Relaxed structures: LiVOsSi

In LiVOsSi, every Si atom was replaced by Ge, Sn or Pb. Each began in the structure of LiVOsSi, and the atoms and the lattice relaxed within its symmetry.

LiVOsSi (F-43m), relaxed in r2SCAN (VASP):
{"group": "F-43m", "cell": {"a": 5.852}, "sites": [["Li", "4a", 0, 0, 0], ["Os", "4b", 0, 0, 0.5], ["Si", "4d", 0.25, 0.25, 0.75], ["V", "4c", 0.25, 0.25, 0.25]]}

LiVOsSi (F-43m), relaxed in PBEsol (VASP):
{"group": "F-43m", "cell": {"a": 5.827}, "sites": [["Li", "4a", 0, 0, 0], ["Os", "4b", 0, 0, 0.5], ["Si", "4d", 0.25, 0.25, 0.75], ["V", "4c", 0.25, 0.25, 0.25]]}

LiVOsSi (F-43m), relaxed in LDA (GPAW):
{"group": "F-43m", "cell": {"a": 5.785}, "sites": [["Li", "4a", 0, 0, 0], ["Os", "4b", 0, 0, 0.5], ["Si", "4d", 0.25, 0.25, 0.75], ["V", "4c", 0.25, 0.25, 0.25]]}

LiVOsSi (F-43m), relaxed in SCAN (GPAW):
{"group": "F-43m", "cell": {"a": 5.818}, "sites": [["Li", "4a", 0, 0, 0], ["Os", "4b", 0, 0, 0.5], ["Si", "4d", 0.25, 0.25, 0.75], ["V", "4c", 0.25, 0.25, 0.25]]}

LiVOsSi (F-43m), relaxed in MS-PBEl (VASP):
{"group": "F-43m", "cell": {"a": 5.85}, "sites": [["Li", "4a", 0, 0, 0], ["Os", "4b", 0, 0, 0.5], ["Si", "4d", 0.25, 0.25, 0.75], ["V", "4c", 0.25, 0.25, 0.25]]}

LiVOsSi (F-43m), relaxed in vdW-DF-cx (SIESTA):
{"group": "F-43m", "cell": {"a": 5.857}, "sites": [["Li", "4a", 0, 0, 0], ["Os", "4b", 0, 0, 0.5], ["Si", "4d", 0.25, 0.25, 0.75], ["V", "4c", 0.25, 0.25, 0.25]]}

LiVOsGe (F-43m), relaxed in PBEsol (VASP):
{"group": "F-43m", "cell": {"a": 5.91}, "sites": [["Ge", "4d", 0.25, 0.25, 0.75], ["Li", "4a", 0, 0, 0], ["Os", "4b", 0, 0, 0.5], ["V", "4c", 0.25, 0.25, 0.25]]}

LiVOsGe (F-43m), relaxed in LDA (GPAW):
{"group": "F-43m", "cell": {"a": 5.864}, "sites": [["Ge", "4d", 0.25, 0.25, 0.75], ["Li", "4a", 0, 0, 0], ["Os", "4b", 0, 0, 0.5], ["V", "4c", 0.25, 0.25, 0.25]]}

LiVOsGe (F-43m), relaxed in SCAN (GPAW):
{"group": "F-43m", "cell": {"a": 5.894}, "sites": [["Ge", "4d", 0.25, 0.25, 0.75], ["Li", "4a", 0, 0, 0], ["Os", "4b", 0, 0, 0.5], ["V", "4c", 0.25, 0.25, 0.25]]}

LiVOsGe (F-43m), relaxed in MS-PBEl (VASP):
{"group": "F-43m", "cell": {"a": 5.929}, "sites": [["Ge", "4d", 0.25, 0.25, 0.75], ["Li", "4a", 0, 0, 0], ["Os", "4b", 0, 0, 0.5], ["V", "4c", 0.25, 0.25, 0.25]]}

LiVOsSn (F-43m), relaxed in r2SCAN (VASP):
{"group": "F-43m", "cell": {"a": 6.183}, "sites": [["Li", "4a", 0, 0, 0], ["Os", "4b", 0, 0, 0.5], ["Sn", "4d", 0.25, 0.25, 0.75], ["V", "4c", 0.25, 0.25, 0.25]]}

LiVOsSn (F-43m), relaxed in LDA (GPAW):
{"group": "F-43m", "cell": {"a": 6.097}, "sites": [["Li", "4a", 0, 0, 0], ["Os", "4b", 0, 0, 0.5], ["Sn", "4d", 0.25, 0.25, 0.75], ["V", "4c", 0.25, 0.25, 0.25]]}

LiVOsSn (F-43m), relaxed in SCAN (GPAW):
{"group": "F-43m", "cell": {"a": 6.139}, "sites": [["Li", "4a", 0, 0, 0], ["Os", "4b", 0, 0, 0.5], ["Sn", "4d", 0.25, 0.25, 0.75], ["V", "4c", 0.25, 0.25, 0.25]]}

LiVOsSn (F-43m), relaxed in MS-PBEl (VASP):
{"group": "F-43m", "cell": {"a": 6.175}, "sites": [["Li", "4a", 0, 0, 0], ["Os", "4b", 0, 0, 0.5], ["Sn", "4d", 0.25, 0.25, 0.75], ["V", "4c", 0.25, 0.25, 0.25]]}

LiVOsPb (F-43m), relaxed in LDA (GPAW):
{"group": "F-43m", "cell": {"a": 6.195}, "sites": [["Li", "4a", 0, 0, 0], ["Os", "4b", 0, 0, 0.5], ["Pb", "4d", 0.25, 0.25, 0.75], ["V", "4c", 0.25, 0.25, 0.25]]}

LiVOsPb (F-43m), relaxed in SCAN (GPAW):
{"group": "F-43m", "cell": {"a": 6.233}, "sites": [["Li", "4a", 0, 0, 0], ["Os", "4b", 0, 0, 0.5], ["Pb", "4d", 0.25, 0.25, 0.75], ["V", "4c", 0.25, 0.25, 0.25]]}

LiVOsPb (F-43m), relaxed in MS-PBEl (VASP):
{"group": "F-43m", "cell": {"a": 6.279}, "sites": [["Li", "4a", 0, 0, 0], ["Os", "4b", 0, 0, 0.5], ["Pb", "4d", 0.25, 0.25, 0.75], ["V", "4c", 0.25, 0.25, 0.25]]}

LiVOsPb (F-43m), relaxed in vdW-DF-cx (SIESTA):
{"group": "F-43m", "cell": {"a": 6.292}, "sites": [["Li", "4a", 0, 0, 0], ["Os", "4b", 0, 0, 0.5], ["Pb", "4d", 0.25, 0.25, 0.75], ["V", "4c", 0.25, 0.25, 0.25]]}

LiVOsGe (F-43m), held on the lattice of LiVOsSi, relaxed in r2SCAN (VASP):
{"group": "F-43m", "cell": {"a": 5.852}, "sites": [["Ge", "4d", 0.25, 0.25, 0.75], ["Li", "4a", 0, 0, 0], ["Os", "4b", 0, 0, 0.5], ["V", "4c", 0.25, 0.25, 0.25]]}

LiVOsGe (F-43m), held on the lattice of LiVOsSi, relaxed in PBEsol (VASP):
{"group": "F-43m", "cell": {"a": 5.827}, "sites": [["Ge", "4d", 0.25, 0.25, 0.75], ["Li", "4a", 0, 0, 0], ["Os", "4b", 0, 0, 0.5], ["V", "4c", 0.25, 0.25, 0.25]]}

LiVOsGe (F-43m), held on the lattice of LiVOsSi, relaxed in LDA (GPAW):
{"group": "F-43m", "cell": {"a": 5.785}, "sites": [["Ge", "4d", 0.25, 0.25, 0.75], ["Li", "4a", 0, 0, 0], ["Os", "4b", 0, 0, 0.5], ["V", "4c", 0.25, 0.25, 0.25]]}

LiVOsGe (F-43m), held on the lattice of LiVOsSi, relaxed in SCAN (GPAW):
{"group": "F-43m", "cell": {"a": 5.818}, "sites": [["Ge", "4d", 0.25, 0.25, 0.75], ["Li", "4a", 0, 0, 0], ["Os", "4b", 0, 0, 0.5], ["V", "4c", 0.25, 0.25, 0.25]]}

LiVOsGe (F-43m), held on the lattice of LiVOsSi, relaxed in MS-PBEl (VASP):
{"group": "F-43m", "cell": {"a": 5.85}, "sites": [["Ge", "4d", 0.25, 0.25, 0.75], ["Li", "4a", 0, 0, 0], ["Os", "4b", 0, 0, 0.5], ["V", "4c", 0.25, 0.25, 0.25]]}
